Relaxed structures: ScInPbCl6

A uniaxial stress strained ScInPbCl6 along [0001]. Positive strain is tensile. Indices refer to the conventional cell of the ordered crystal (P312). The atoms and the rest of the lattice relaxed, so that the only stress is the imposed one.

ScInPbCl6 (P312), relaxed in HSE06 (VASP):
{"group": "P312", "cell": {"a": 7.126, "c": 6.767}, "sites": [["Cl", "6l", 0.054, 0.3743, 0.2153], ["In", "1f", "2/3", "1/3", 0.5], ["Pb", "1a", 0, 0, 0], ["Sc", "1c", "1/3", "2/3", 0]]}

ScInPbCl6 (P312), relaxed in OFR2 (VASP):
{"group": "P312", "cell": {"a": 7.042, "c": 6.311}, "sites": [["Cl", "6l", 0.055, 0.373, 0.231], ["In", "1f", "2/3", "1/3", 0.5], ["Pb", "1a", 0, 0, 0], ["Sc", "1c", "1/3", "2/3", 0]]}

ScInPbCl6 (P312), +0.5% uniaxial strain along [0001], relaxed in HSE06 (VASP):
{"group": "P312", "cell": {"a": 7.12, "c": 6.799}, "sites": [["Cl", "6l", 0.0536, 0.3743, 0.2144], ["In", "1f", "2/3", "1/3", 0.5], ["Pb", "1a", 0, 0, 0], ["Sc", "1c", "1/3", "2/3", 0]]}

ScInPbCl6 (P312), +0.5% uniaxial strain along [0001], relaxed in PBEsol (Quantum ESPRESSO):
{"group": "P312", "cell": {"a": 7.014, "c": 6.492}, "sites": [["Cl", "6l", 0.0518, 0.3735, 0.2239], ["In", "1f", "2/3", "1/3", 0.5], ["Pb", "1a", 0, 0, 0], ["Sc", "1c", "1/3", "2/3", 0]]}

ScInPbCl6 (P312), +0.5% uniaxial strain along [0001], relaxed in r2SCAN (VASP):
{"group": "P312", "cell": {"a": 7.103, "c": 6.557}, "sites": [["Cl", "6l", 0.0534, 0.3736, 0.2233], ["In", "1f", "2/3", "1/3", 0.5], ["Pb", "1a", 0, 0, 0], ["Sc", "1c", "1/3", "2/3", 0]]}

ScInPbCl6 (P312), +0.5% uniaxial strain along [0001], relaxed in OFR2 (VASP):
{"group": "P312", "cell": {"a": 7.034, "c": 6.343}, "sites": [["Cl", "6l", 0.0546, 0.3731, 0.2302], ["In", "1f", "2/3", "1/3", 0.5], ["Pb", "1a", 0, 0, 0], ["Sc", "1c", "1/3", "2/3", 0]]}

ScInPbCl6 (P312), +1% uniaxial strain along [0001], relaxed in HSE06 (VASP):
{"group": "P312", "cell": {"a": 7.113, "c": 6.833}, "sites": [["Cl", "6l", 0.0532, 0.3744, 0.2135], ["In", "1f", "2/3", "1/3", 0.5], ["Pb", "1a", 0, 0, 0], ["Sc", "1c", "1/3", "2/3", 0]]}

ScInPbCl6 (P312), +1% uniaxial strain along [0001], relaxed in PBEsol (Quantum ESPRESSO):
{"group": "P312", "cell": {"a": 7.007, "c": 6.524}, "sites": [["Cl", "6l", 0.0513, 0.3736, 0.2229], ["In", "1f", "2/3", "1/3", 0.5], ["Pb", "1a", 0, 0, 0], ["Sc", "1c", "1/3", "2/3", 0]]}

ScInPbCl6 (P312), +1% uniaxial strain along [0001], relaxed in r2SCAN (VASP):
{"group": "P312", "cell": {"a": 7.096, "c": 6.59}, "sites": [["Cl", "6l", 0.0529, 0.3737, 0.2224], ["In", "1f", "2/3", "1/3", 0.5], ["Pb", "1a", 0, 0, 0], ["Sc", "1c", "1/3", "2/3", 0]]}

ScInPbCl6 (P312), +1% uniaxial strain along [0001], relaxed in OFR2 (VASP):
{"group": "P312", "cell": {"a": 7.027, "c": 6.374}, "sites": [["Cl", "6l", 0.0544, 0.3731, 0.2294], ["In", "1f", "2/3", "1/3", 0.5], ["Pb", "1a", 0, 0, 0], ["Sc", "1c", "1/3", "2/3", 0]]}

ScInPbCl6 (P312), +1.5% uniaxial strain along [0001], relaxed in HSE06 (VASP):
{"group": "P312", "cell": {"a": 7.106, "c": 6.867}, "sites": [["Cl", "6l", 0.0527, 0.3744, 0.2125], ["In", "1f", "2/3", "1/3", 0.5], ["Pb", "1a", 0, 0, 0], ["Sc", "1c", "1/3", "2/3", 0]]}

ScInPbCl6 (P312), +1.5% uniaxial strain along [0001], relaxed in PBEsol (Quantum ESPRESSO):
{"group": "P312", "cell": {"a": 7.0, "c": 6.556}, "sites": [["Cl", "6l", 0.0509, 0.3736, 0.222], ["In", "1f", "2/3", "1/3", 0.5], ["Pb", "1a", 0, 0, 0], ["Sc", "1c", "1/3", "2/3", 0]]}

ScInPbCl6 (P312), +1.5% uniaxial strain along [0001], relaxed in r2SCAN (VASP):
{"group": "P312", "cell": {"a": 7.088, "c": 6.622}, "sites": [["Cl", "6l", 0.0524, 0.3737, 0.2214], ["In", "1f", "2/3", "1/3", 0.5], ["Pb", "1a", 0, 0, 0], ["Sc", "1c", "1/3", "2/3", 0]]}

ScInPbCl6 (P312), +1.5% uniaxial strain along [0001], relaxed in OFR2 (VASP):
{"group": "P312", "cell": {"a": 7.019, "c": 6.406}, "sites": [["Cl", "6l", 0.0538, 0.3732, 0.2284], ["In", "1f", "2/3", "1/3", 0.5], ["Pb", "1a", 0, 0, 0], ["Sc", "1c", "1/3", "2/3", 0]]}

ScInPbCl6 (P312), +1.5% uniaxial strain along [0001], other dimensions held, relaxed in HSE06 (VASP):
{"group": "P312", "cell": {"a": 7.127, "c": 6.867}, "sites": [["Cl", "6l", 0.0534, 0.3745, 0.2122], ["In", "1f", "2/3", "1/3", 0.5], ["Pb", "1a", 0, 0, 0], ["Sc", "1c", "1/3", "2/3", 0]]}

ScInPbCl6 (P312), +1.5% uniaxial strain along [0001], other dimensions held, relaxed in PBEsol (Quantum ESPRESSO):
{"group": "P312", "cell": {"a": 7.022, "c": 6.556}, "sites": [["Cl", "6l", 0.0514, 0.3737, 0.2215], ["In", "1f", "2/3", "1/3", 0.5], ["Pb", "1a", 0, 0, 0], ["Sc", "1c", "1/3", "2/3", 0]]}

ScInPbCl6 (P312), +1.5% uniaxial strain along [0001], other dimensions held, relaxed in r2SCAN (VASP):
{"group": "P312", "cell": {"a": 7.111, "c": 6.622}, "sites": [["Cl", "6l", 0.0529, 0.3738, 0.221], ["In", "1f", "2/3", "1/3", 0.5], ["Pb", "1a", 0, 0, 0], ["Sc", "1c", "1/3", "2/3", 0]]}

ScInPbCl6 (P312), +1.5% uniaxial strain along [0001], other dimensions held, relaxed in OFR2 (VASP):
{"group": "P312", "cell": {"a": 7.042, "c": 6.406}, "sites": [["Cl", "6l", 0.0543, 0.3733, 0.2281], ["In", "1f", "2/3", "1/3", 0.5], ["Pb", "1a", 0, 0, 0], ["Sc", "1c", "1/3", "2/3", 0]]}
